Relaxed structures: Ag8Ni

Biaxial strain was applied to Ag8Ni in the (001) plane. Positive strain is tensile. The atoms and the rest of the lattice relaxed, so that the only stress is the imposed one.

Ag8Ni (I4/mmm), relaxed in r2SCAN+rVV10:
{"group": "I4/mmm", "cell": {"a": 8.558, "c": 3.973}, "sites": [["Ag", "8h", 0.162, 0.162, 0.5], ["Ag", "8i", 0, 0.3286, 0], ["Ni", "2a", 0, 0, 0]]}

Ag8Ni (I4/mmm), relaxed in HSE12:
{"group": "I4/mmm", "cell": {"a": 8.692, "c": 4.019}, "sites": [["Ag", "8h", 0.1617, 0.1617, 0.5], ["Ag", "8i", 0, 0.3283, 0], ["Ni", "2a", 0, 0, 0]]}

Ag8Ni (I4/mmm), -1.5% biaxial strain in the (001) plane, relaxed in r2SCAN:
{"group": "I4/mmm", "cell": {"a": 8.483, "c": 4.103}, "sites": [["Ag", "8h", 0.1625, 0.1625, 0.5], ["Ag", "8i", 0, 0.3277, 0], ["Ni", "2a", 0, 0, 0]]}

Ag8Ni (I4/mmm), -1.5% biaxial strain in the (001) plane, relaxed in PBEsol:
{"group": "I4/mmm", "cell": {"a": 8.375, "c": 4.066}, "sites": [["Ag", "8h", 0.1628, 0.1628, 0.5], ["Ag", "8i", 0, 0.3282, 0], ["Ni", "2a", 0, 0, 0]]}

Ag8Ni (I4/mmm), -1.5% biaxial strain in the (001) plane, relaxed in r2SCAN+rVV10:
{"group": "I4/mmm", "cell": {"a": 8.429, "c": 4.077}, "sites": [["Ag", "8h", 0.1626, 0.1626, 0.5], ["Ag", "8i", 0, 0.3279, 0], ["Ni", "2a", 0, 0, 0]]}

Ag8Ni (I4/mmm), -1.5% biaxial strain in the (001) plane, relaxed in HSE06:
{"group": "I4/mmm", "cell": {"a": 8.559, "c": 4.128}, "sites": [["Ag", "8h", 0.1624, 0.1624, 0.5], ["Ag", "8i", 0, 0.3276, 0], ["Ni", "2a", 0, 0, 0]]}

Ag8Ni (I4/mmm), -1.5% biaxial strain in the (001) plane, relaxed in HSE12:
{"group": "I4/mmm", "cell": {"a": 8.563, "c": 4.127}, "sites": [["Ag", "8h", 0.1623, 0.1623, 0.5], ["Ag", "8i", 0, 0.3275, 0], ["Ni", "2a", 0, 0, 0]]}

Ag8Ni (I4/mmm), +1.5% biaxial strain in the (001) plane, relaxed in r2SCAN:
{"group": "I4/mmm", "cell": {"a": 8.742, "c": 3.909}, "sites": [["Ag", "8h", 0.1612, 0.1612, 0.5], ["Ag", "8i", 0, 0.329, 0], ["Ni", "2a", 0, 0, 0]]}

Ag8Ni (I4/mmm), +1.5% biaxial strain in the (001) plane, relaxed in PBEsol:
{"group": "I4/mmm", "cell": {"a": 8.63, "c": 3.88}, "sites": [["Ag", "8h", 0.1617, 0.1617, 0.5], ["Ag", "8i", 0, 0.3293, 0], ["Ni", "2a", 0, 0, 0]]}

Ag8Ni (I4/mmm), +1.5% biaxial strain in the (001) plane, relaxed in r2SCAN+rVV10:
{"group": "I4/mmm", "cell": {"a": 8.686, "c": 3.883}, "sites": [["Ag", "8h", 0.1614, 0.1614, 0.5], ["Ag", "8i", 0, 0.3292, 0], ["Ni", "2a", 0, 0, 0]]}

Ag8Ni (I4/mmm), +1.5% biaxial strain in the (001) plane, relaxed in HSE06:
{"group": "I4/mmm", "cell": {"a": 8.82, "c": 3.929}, "sites": [["Ag", "8h", 0.1611, 0.1611, 0.5], ["Ag", "8i", 0, 0.3289, 0], ["Ni", "2a", 0, 0, 0]]}

Ag8Ni (I4/mmm), +1.5% biaxial strain in the (001) plane, relaxed in HSE12:
{"group": "I4/mmm", "cell": {"a": 8.824, "c": 3.925}, "sites": [["Ag", "8h", 0.1611, 0.1611, 0.5], ["Ag", "8i", 0, 0.3289, 0], ["Ni", "2a", 0, 0, 0]]}

Ag8Ni (I4/mmm), +3% biaxial strain in the (001) plane, relaxed in r2SCAN:
{"group": "I4/mmm", "cell": {"a": 8.871, "c": 3.814}, "sites": [["Ag", "8h", 0.1605, 0.1605, 0.5], ["Ag", "8i", 0, 0.3296, 0], ["Ni", "2a", 0, 0, 0]]}

Ag8Ni (I4/mmm), +3% biaxial strain in the (001) plane, relaxed in PBEsol:
{"group": "I4/mmm", "cell": {"a": 8.757, "c": 3.782}, "sites": [["Ag", "8h", 0.1612, 0.1612, 0.5], ["Ag", "8i", 0, 0.3299, 0], ["Ni", "2a", 0, 0, 0]]}

Ag8Ni (I4/mmm), +3% biaxial strain in the (001) plane, relaxed in r2SCAN+rVV10:
{"group": "I4/mmm", "cell": {"a": 8.814, "c": 3.788}, "sites": [["Ag", "8h", 0.1608, 0.1608, 0.5], ["Ag", "8i", 0, 0.3298, 0], ["Ni", "2a", 0, 0, 0]]}

Ag8Ni (I4/mmm), +3% biaxial strain in the (001) plane, relaxed in HSE06:
{"group": "I4/mmm", "cell": {"a": 8.95, "c": 3.844}, "sites": [["Ag", "8h", 0.1604, 0.1604, 0.5], ["Ag", "8i", 0, 0.3295, 0], ["Ni", "2a", 0, 0, 0]]}

Ag8Ni (I4/mmm), +3% biaxial strain in the (001) plane, relaxed in HSE12:
{"group": "I4/mmm", "cell": {"a": 8.954, "c": 3.843}, "sites": [["Ag", "8h", 0.1604, 0.1604, 0.5], ["Ag", "8i", 0, 0.3294, 0], ["Ni", "2a", 0, 0, 0]]}

Ag8Ni (I4/mmm), +3% biaxial strain in the (001) plane, other dimensions held, relaxed in r2SCAN:
{"group": "I4/mmm", "cell": {"a": 8.871, "c": 4.0}, "sites": [["Ag", "8h", 0.1607, 0.1607, 0.5], ["Ag", "8i", 0, 0.3283, 0], ["Ni", "2a", 0, 0, 0]]}

Ag8Ni (I4/mmm), +3% biaxial strain in the (001) plane, other dimensions held, relaxed in PBEsol:
{"group": "I4/mmm", "cell": {"a": 8.757, "c": 3.969}, "sites": [["Ag", "8h", 0.1613, 0.1613, 0.5], ["Ag", "8i", 0, 0.3287, 0], ["Ni", "2a", 0, 0, 0]]}

Ag8Ni (I4/mmm), +3% biaxial strain in the (001) plane, other dimensions held, relaxed in r2SCAN+rVV10:
{"group": "I4/mmm", "cell": {"a": 8.814, "c": 3.973}, "sites": [["Ag", "8h", 0.161, 0.161, 0.5], ["Ag", "8i", 0, 0.3286, 0], ["Ni", "2a", 0, 0, 0]]}

Ag8Ni (I4/mmm), +3% biaxial strain in the (001) plane, other dimensions held, relaxed in HSE06:
{"group": "I4/mmm", "cell": {"a": 8.95, "c": 4.021}, "sites": [["Ag", "8h", 0.1606, 0.1606, 0.5], ["Ag", "8i", 0, 0.3282, 0], ["Ni", "2a", 0, 0, 0]]}

Ag8Ni (I4/mmm), +3% biaxial strain in the (001) plane, other dimensions held, relaxed in HSE12:
{"group": "I4/mmm", "cell": {"a": 8.954, "c": 4.018}, "sites": [["Ag", "8h", 0.1605, 0.1605, 0.5], ["Ag", "8i", 0, 0.3282, 0], ["Ni", "2a", 0, 0, 0]]}
